Relaxed structures: Mg2LaPt

In Mg2LaPt, one Mg atom in 12 was replaced by Li or In. All runs used one cell of 24 atoms, in which the atoms and the lattice relaxed.

Mg2LaPt (Cmcm), relaxed in N12 (VASP):
{"group": "Cmcm", "cell": {"a": 4.257, "b": 10.407, "c": 8.316}, "sites": [["La", "4c", 0, 0.063, 0.25], ["Mg", "8f", 0, 0.3453, 0.0543], ["Pt", "4c", 0, 0.2253, 0.75]]}

Li substituting for Mg in Mg2LaPt (Cmcm), 1 in 12, relaxed in r2SCAN (our DFT code):
24
Lattice="6.4222 5.2346 -0.0041 -6.4222 5.2346 -0.0041 0 -0.0066 8.3371" pbc="T T T"
Li -4.281 3.532 0.465
Mg 0.005 3.602 0.462
Mg 4.277 3.602 0.462
La 0.001 0.618 2.069
Pt -2.117 2.851 2.103
Pt 2.141 2.854 2.075
La -2.141 5.852 2.065
La 2.141 5.89 2.065
Pt -0.024 8.085 2.099
Mg -4.281 3.594 3.683
Mg 0.007 3.596 3.706
Mg 4.274 3.596 3.706
Mg -4.281 6.863 4.623
Mg -0.011 6.863 4.623
Mg 4.292 6.863 4.623
La 2.141 4.616 6.247
Pt 2.141 7.591 6.221
Pt -0.004 2.368 6.256
La -2.157 4.591 6.26
Pt -2.137 7.603 6.252
La 0.016 9.826 6.256
Mg -4.281 6.898 7.86
Mg 0.027 6.897 7.882
Mg 4.254 6.897 7.882

Li substituting for Mg in Mg2LaPt (Cmcm), 1 in 12, relaxed in PBEsol (our DFT code):
24
Lattice="6.346 5.1664 -0.0042 -6.346 5.1664 -0.0042 0 -0.0067 8.3124" pbc="T T T"
Li -4.231 3.511 0.455
Mg 0.005 3.58 0.454
Mg 4.225 3.58 0.454
La 0 0.622 2.061
Pt -2.098 2.813 2.092
Pt 2.115 2.812 2.07
La -2.115 5.789 2.057
La 2.115 5.821 2.064
Pt -0.018 7.979 2.087
Mg -4.231 3.575 3.677
Mg 0.005 3.574 3.701
Mg 4.226 3.574 3.701
Mg -4.231 6.749 4.603
Mg -0.009 6.749 4.602
Mg 4.24 6.749 4.602
Pt -0.005 2.34 6.238
La -2.129 4.521 6.244
La 2.115 4.54 6.231
Pt -2.111 7.506 6.234
Pt 2.115 7.501 6.203
La 0.014 9.688 6.24
Mg -4.231 6.771 7.846
Mg 0.032 6.785 7.866
Mg 4.199 6.785 7.866

Li substituting for Mg in Mg2LaPt (Cmcm), 1 in 12, relaxed in N12 (VASP):
24
Lattice="6.3554 5.2017 -0.0031 -6.3554 5.2017 -0.0031 0 -0.005 8.3254" pbc="T T T"
Li -4.237 3.523 0.457
Mg 0.003 3.596 0.452
Mg 4.234 3.596 0.452
La 0.002 0.645 2.068
Pt -2.1 2.846 2.095
Pt 2.118 2.852 2.075
La -2.12 5.847 2.065
La 2.118 5.868 2.068
Pt -0.019 8.048 2.092
Mg -4.237 3.594 3.692
Mg 0.003 3.591 3.711
Mg 4.234 3.591 3.711
Mg -4.237 6.804 4.609
Mg -0.009 6.806 4.607
Mg 4.246 6.806 4.607
Pt -0.003 2.343 6.246
La 2.118 4.558 6.237
Pt -2.115 7.544 6.243
Pt 2.118 7.533 6.211
La -2.128 4.541 6.256
La 0.01 9.742 6.253
Mg -4.237 6.84 7.864
Mg 0.026 6.834 7.88
Mg 4.211 6.834 7.88

Li substituting for Mg in Mg2LaPt (Cmcm), 1 in 12, relaxed in HSE06 (our DFT code):
24
Lattice="6.4124 5.2321 -0.0029 -6.4124 5.2321 -0.0029 0 -0.0048 8.3674" pbc="T T T"
Li -4.275 3.536 0.461
Mg 0.005 3.606 0.459
Mg 4.27 3.606 0.459
La -0.005 0.628 2.079
Pt -2.113 2.854 2.111
Pt 2.137 2.853 2.083
La -2.133 5.86 2.076
La 2.137 5.889 2.077
Pt -0.024 8.086 2.108
Mg -4.275 3.603 3.7
Mg 0.009 3.601 3.726
Mg 4.266 3.601 3.726
Mg -4.275 6.852 4.637
Mg -0.008 6.856 4.636
Mg 4.282 6.856 4.636
Pt 2.137 7.591 6.244
Pt -0.004 2.365 6.28
La -2.147 4.583 6.28
La 2.137 4.607 6.271
Pt -2.134 7.597 6.277
La 0.01 9.815 6.277
Mg -4.275 6.886 7.897
Mg 0.032 6.893 7.919
Mg 4.243 6.893 7.919

In substituting for Mg in Mg2LaPt (Cmcm), 1 in 12, relaxed in r2SCAN (our DFT code):
24
Lattice="6.5003 5.215 0.0008 -6.5003 5.215 0.0008 0 0.0013 8.3052" pbc="T T T"
In -4.334 3.707 0.409
Mg 0.021 3.578 0.468
Mg 4.313 3.578 0.468
La 0.007 0.615 2.077
Pt 2.167 2.849 2.089
Pt -2.155 2.85 2.088
La -2.173 5.83 2.078
La 2.167 5.854 2.082
Pt -0.012 8.065 2.089
Mg -4.334 3.579 3.703
Mg -0.008 3.57 3.692
Mg 4.342 3.57 3.692
Mg -4.334 6.834 4.625
Mg -0.007 6.841 4.607
Mg 4.34 6.841 4.607
Pt -0.004 2.351 6.247
La -2.148 4.595 6.238
La 2.167 4.577 6.2
Pt -2.163 7.566 6.248
Pt 2.167 7.553 6.191
La -0.019 9.81 6.239
Mg -4.334 6.844 7.845
Mg 0.012 6.859 7.85
Mg 4.321 6.859 7.85

In substituting for Mg in Mg2LaPt (Cmcm), 1 in 12, relaxed in PBEsol (our DFT code):
24
Lattice="6.4255 5.151 0 -6.4255 5.151 0 0 0 8.2726" pbc="T T T"
In -4.284 3.674 0.405
Mg 0.018 3.561 0.459
Mg 4.266 3.561 0.459
La 0.011 0.619 2.066
Pt -2.134 2.813 2.076
Pt 2.142 2.814 2.08
La -2.153 5.77 2.066
La 2.142 5.795 2.074
Pt -0.008 7.964 2.076
Mg -4.284 3.559 3.694
Mg -0.008 3.551 3.683
Mg 4.292 3.551 3.683
Mg -4.284 6.727 4.6
Mg -0.008 6.732 4.582
Mg 4.292 6.732 4.582
Pt -0.004 2.327 6.219
La -2.128 4.524 6.215
La 2.142 4.508 6.177
Pt -2.138 7.478 6.219
Pt 2.142 7.463 6.172
La -0.014 9.675 6.215
Mg -4.284 6.734 7.819
Mg 0.01 6.745 7.823
Mg 4.273 6.745 7.823

In substituting for Mg in Mg2LaPt (Cmcm), 1 in 12, relaxed in N12 (VASP):
24
Lattice="6.4293 5.1836 -0.001 -6.4293 5.1836 -0.001 0 -0.0016 8.285" pbc="T T T"
In -4.286 3.685 0.413
Mg 0.017 3.575 0.457
Mg 4.269 3.575 0.457
La 0.014 0.633 2.067
Pt -2.132 2.839 2.074
Pt 2.143 2.842 2.084
La -2.157 5.817 2.066
La 2.143 5.843 2.076
Pt -0.011 8.022 2.073
Mg -4.286 3.575 3.698
Mg -0.009 3.566 3.692
Mg 4.295 3.566 3.692
Mg -4.286 6.777 4.602
Mg -0.01 6.782 4.585
Mg 4.296 6.782 4.585
Pt -0.002 2.333 6.227
La -2.134 4.538 6.227
La 2.143 4.523 6.191
Pt -2.141 7.516 6.226
Pt 2.143 7.507 6.181
La -0.009 9.722 6.226
Mg -4.286 6.782 7.83
Mg 0.007 6.793 7.833
Mg 4.28 6.793 7.833

In substituting for Mg in Mg2LaPt (Cmcm), 1 in 12, relaxed in HSE06 (our DFT code):
24
Lattice="6.4844 5.2115 0.0001 -6.4844 5.2115 0.0001 0 0.0002 8.3391" pbc="T T T"
In -4.323 3.699 0.405
Mg 0.021 3.584 0.465
Mg 4.302 3.584 0.465
La 0.01 0.62 2.084
Pt -2.155 2.849 2.092
Pt 2.161 2.848 2.1
La -2.171 5.832 2.084
La 2.161 5.857 2.096
Pt -0.006 8.06 2.092
Mg -4.323 3.583 3.723
Mg -0.013 3.574 3.711
Mg 4.336 3.574 3.711
Mg -4.323 6.823 4.639
Mg -0.009 6.829 4.618
Mg 4.332 6.829 4.618
La 2.161 4.565 6.223
Pt 2.161 7.554 6.218
Pt -0.003 2.353 6.273
La -2.146 4.584 6.266
Pt -2.158 7.564 6.273
La -0.016 9.796 6.266
Mg -4.323 6.83 7.881
Mg 0.01 6.844 7.884
Mg 4.313 6.844 7.884
